Relaxed structures: InGa2As3

Films of InGa2As3 with (11-20) faces were cut to different thicknesses. Each has the bulk's composition, and bare surfaces. Indices refer to the conventional cell of the ordered crystal (P3m1). On the cubic axes of the simpler crystal in which Ga and In aren't told apart, (11-20) is of the type {110}. The in-plane lattice was held at the bulk's, and all atoms relaxed.

InGa2As3 (P3m1), relaxed in PBEsol (GPAW):
{"group": "P3m1", "cell": {"a": 4.114, "c": 10.108}, "sites": [["As", "1a", 0, 0, 0.7384], ["As", "1b", "1/3", "2/3", 0.4166], ["As", "1c", "2/3", "1/3", 0.0964], ["Ga", "1b", "1/3", "2/3", 0.6608], ["Ga", "1c", "2/3", "1/3", 0.3395], ["In", "1a", 0, 0, 0.9982]]}

The (11-20) surface of InGa2As3 (P3m1), 4.1 Å film, relaxed in PBEsol (GPAW):
12
Lattice="10.1079 0 0 0 7.1264 0 0 0 15.0525" pbc="T T F"
As 9.01 5.793 6.106
As 5.79 1.032 6.312
As 2.5 3.325 6.295
In 0.091 3.763 7.242
Ga 6.842 6.124 7.197
Ga 3.563 1.343 7.279
In 0.091 0.199 7.81
Ga 3.563 4.906 7.773
Ga 6.842 2.561 7.856
As 5.79 4.595 8.741
As 2.5 6.888 8.757
As 9.01 2.229 8.947

The (11-20) surface of InGa2As3 (P3m1), 6.2 Å film, relaxed in PBEsol (GPAW):
18
Lattice="10.1079 0 0 0 7.1264 0 0 0 17.1049" pbc="T T F"
As 9.141 6.024 6.126
As 5.901 1.189 6.322
As 2.693 3.556 6.31
In 0.121 3.751 6.785
Ga 6.834 6.121 6.915
Ga 3.546 1.352 6.955
Ga 6.526 2.158 8.552
As 9.019 2.234 8.552
Ga 3.295 4.516 8.552
As 5.803 4.575 8.552
As 2.476 6.909 8.552
In 9.907 6.889 8.552
Ga 3.546 1.352 10.15
Ga 6.834 6.121 10.19
In 0.121 3.751 10.32
As 5.901 1.189 10.783
As 2.693 3.556 10.795
As 9.141 6.024 10.979

The (11-20) surface of InGa2As3 (P3m1), 8.2 Å film, relaxed in PBEsol (GPAW):
24
Lattice="10.1079 0 0 0 7.1264 0 0 0 19.1574" pbc="T T F"
As 9.107 5.994 6.04
As 5.916 1.194 6.332
As 2.694 3.555 6.31
In 0.148 3.813 6.889
Ga 6.863 6.155 7.011
Ga 3.599 1.406 7.076
In 9.998 6.997 8.323
Ga 6.61 2.257 8.462
Ga 3.339 4.614 8.455
As 9.076 2.29 8.617
As 5.824 4.629 8.624
As 2.527 6.98 8.623
As 5.824 1.066 10.534
As 2.527 3.416 10.534
As 9.076 5.854 10.54
Ga 3.339 1.051 10.702
Ga 6.61 5.82 10.696
In 9.998 3.434 10.834
Ga 6.863 2.592 12.146
Ga 3.599 4.969 12.081
In 0.148 0.25 12.269
As 5.916 4.757 12.825
As 2.694 7.119 12.848
As 9.107 2.431 13.117
